Relaxed structures: TiSe

In TiSe, one Ti atom in 18 was replaced by Zn, Ga or Re. All runs used one cell of 36 atoms, in which the atoms and the lattice relaxed.

Zn substituting for Ti in TiSe (P63/mmc), 1 in 18, relaxed in r2SCAN:
{"group": "R-3m", "cell": {"a": 10.466, "c": 19.903}, "sites": [["Se", "18h", 0.1038, 0.5519, 0.7467], ["Se", "18h", 0.1082, 0.2163, 0.7483], ["Se", "18h", 0.1096, 0.5548, 0.0889], ["Ti", "3b", 0, 0, 0.5], ["Ti", "6c", 0, 0, 0.1632], ["Ti", "6c", 0, 0, 0.3365], ["Ti", "18f", 0, 0.3576, 0], ["Ti", "18g", 0, 0.3486, 0.5], ["Zn", "3a", 0, 0, 0]]}

Zn substituting for Ti in TiSe (P63/mmc), 1 in 18, relaxed in PBEsol:
{"group": "R-3m", "cell": {"a": 10.173, "c": 20.108}, "sites": [["Se", "18h", 0.1064, 0.5532, 0.749], ["Se", "18h", 0.1101, 0.2202, 0.7495], ["Se", "18h", 0.111, 0.5555, 0.0854], ["Ti", "3b", 0, 0, 0.5], ["Ti", "6c", 0, 0, 0.1653], ["Ti", "6c", 0, 0, 0.334], ["Ti", "18f", 0, 0.3447, 0], ["Ti", "18g", 0, 0.3383, 0.5], ["Zn", "3a", 0, 0, 0]]}

Zn substituting for Ti in TiSe (P63/mmc), 1 in 18, relaxed in HSE06:
{"group": "R-3m", "cell": {"a": 10.304, "c": 20.045}, "sites": [["Se", "18h", 0.103, 0.5515, 0.7468], ["Se", "18h", 0.1083, 0.2165, 0.7482], ["Se", "18h", 0.1099, 0.5549, 0.089], ["Ti", "3b", 0, 0, 0.5], ["Ti", "6c", 0, 0, 0.1631], ["Ti", "6c", 0, 0, 0.336], ["Ti", "18f", 0, 0.3592, 0], ["Ti", "18g", 0, 0.3502, 0.5], ["Zn", "3a", 0, 0, 0]]}

Zn substituting for Ti in TiSe (P63/mmc), 1 in 18, relaxed in HISS:
{"group": "R-3m", "cell": {"a": 10.412, "c": 19.75}, "sites": [["Se", "18h", 0.1027, 0.5514, 0.7466], ["Se", "18h", 0.1062, 0.2124, 0.7461], ["Se", "18h", 0.1072, 0.5536, 0.0918], ["Ti", "3b", 0, 0, 0.5], ["Ti", "6c", 0, 0, 0.1631], ["Ti", "6c", 0, 0, 0.3398], ["Ti", "18f", 0, 0.3667, 0], ["Ti", "18g", 0, 0.3619, 0.5], ["Zn", "3a", 0, 0, 0]]}

Ga substituting for Ti in TiSe (P63/mmc), 1 in 18, relaxed in r2SCAN:
{"group": "R-3m", "cell": {"a": 10.442, "c": 20.112}, "sites": [["Ga", "3a", 0, 0, 0], ["Se", "18h", 0.1021, 0.551, 0.7499], ["Se", "18h", 0.1097, 0.2194, 0.7499], ["Se", "18h", 0.1102, 0.2205, 0.4196], ["Ti", "3b", 0, 0, 0.5], ["Ti", "6c", 0, 0, 0.1653], ["Ti", "6c", 0, 0, 0.3336], ["Ti", "18f", 0, 0.3538, 0], ["Ti", "18g", 0, 0.3373, 0.5]]}

Ga substituting for Ti in TiSe (P63/mmc), 1 in 18, relaxed in PBEsol:
{"group": "R-3m", "cell": {"a": 10.182, "c": 20.228}, "sites": [["Ga", "3a", 0, 0, 0], ["Se", "18h", 0.1044, 0.5522, 0.751], ["Se", "18h", 0.1105, 0.2209, 0.4178], ["Se", "18h", 0.1105, 0.221, 0.7499], ["Ti", "3b", 0, 0, 0.5], ["Ti", "6c", 0, 0, 0.1662], ["Ti", "6c", 0, 0, 0.333], ["Ti", "18f", 0, 0.3443, 0], ["Ti", "18g", 0, 0.3341, 0.5]]}

Ga substituting for Ti in TiSe (P63/mmc), 1 in 18, relaxed in HSE06:
{"group": "R-3m", "cell": {"a": 10.262, "c": 20.275}, "sites": [["Ga", "3a", 0, 0, 0], ["Se", "18h", 0.1031, 0.5515, 0.7497], ["Se", "18h", 0.1094, 0.2188, 0.7484], ["Se", "18h", 0.1111, 0.2222, 0.421], ["Ti", "3b", 0, 0, 0.5], ["Ti", "6c", 0, 0, 0.1659], ["Ti", "6c", 0, 0, 0.3348], ["Ti", "18f", 0, 0.3567, 0], ["Ti", "18g", 0, 0.3459, 0.5]]}

Ga substituting for Ti in TiSe (P63/mmc), 1 in 18, relaxed in HISS:
{"group": "R-3m", "cell": {"a": 10.372, "c": 19.964}, "sites": [["Ga", "3a", 0, 0, 0], ["Se", "18h", 0.1038, 0.5519, 0.7482], ["Se", "18h", 0.1074, 0.2148, 0.746], ["Se", "18h", 0.1087, 0.5544, 0.0909], ["Ti", "3b", 0, 0, 0.5], ["Ti", "6c", 0, 0, 0.1667], ["Ti", "6c", 0, 0, 0.3377], ["Ti", "18f", 0, 0.3665, 0], ["Ti", "18g", 0, 0.3606, 0.5]]}

Re substituting for Ti in TiSe (P63/mmc), 1 in 18, relaxed in r2SCAN:
{"group": "R-3m", "cell": {"a": 10.287, "c": 20.131}, "sites": [["Re", "3a", 0, 0, 0], ["Se", "18h", 0.1095, 0.5547, 0.0833], ["Se", "18h", 0.1107, 0.2213, 0.7492], ["Se", "18h", 0.1108, 0.2216, 0.0839], ["Ti", "3b", 0, 0, 0.5], ["Ti", "6c", 0, 0, 0.1668], ["Ti", "6c", 0, 0, 0.3343], ["Ti", "18f", 0, 0.3289, 0], ["Ti", "18g", 0, 0.3354, 0.5]]}

Re substituting for Ti in TiSe (P63/mmc), 1 in 18, relaxed in PBEsol:
{"group": "R-3m", "cell": {"a": 10.071, "c": 20.187}, "sites": [["Re", "3a", 0, 0, 0], ["Se", "18h", 0.1096, 0.5548, 0.0833], ["Se", "18h", 0.1107, 0.2215, 0.7492], ["Se", "18h", 0.111, 0.222, 0.0841], ["Ti", "3b", 0, 0, 0.5], ["Ti", "6c", 0, 0, 0.167], ["Ti", "6c", 0, 0, 0.3342], ["Ti", "18f", 0, 0.3292, 0], ["Ti", "18g", 0, 0.3351, 0.5]]}

Re substituting for Ti in TiSe (P63/mmc), 1 in 18, relaxed in HSE06:
{"group": "R-3m", "cell": {"a": 10.119, "c": 20.214}, "sites": [["Re", "3a", 0, 0, 0], ["Se", "18h", 0.1093, 0.5547, 0.0831], ["Se", "18h", 0.1108, 0.2216, 0.0839], ["Se", "18h", 0.1108, 0.2216, 0.7492], ["Ti", "3b", 0, 0, 0.5], ["Ti", "6c", 0, 0, 0.1675], ["Ti", "6c", 0, 0, 0.3344], ["Ti", "18f", 0, 0.3278, 0], ["Ti", "18g", 0, 0.3354, 0.5]]}

Re substituting for Ti in TiSe (P63/mmc), 1 in 18, relaxed in HISS:
{"group": "R-3m", "cell": {"a": 10.112, "c": 20.114}, "sites": [["Re", "3a", 0, 0, 0], ["Se", "18h", 0.1094, 0.5547, 0.083], ["Se", "18h", 0.1107, 0.2215, 0.0837], ["Se", "18h", 0.1108, 0.2217, 0.7494], ["Ti", "3b", 0, 0, 0.5], ["Ti", "6c", 0, 0, 0.1676], ["Ti", "6c", 0, 0, 0.3344], ["Ti", "18f", 0, 0.3266, 0], ["Ti", "18g", 0, 0.3357, 0.5]]}
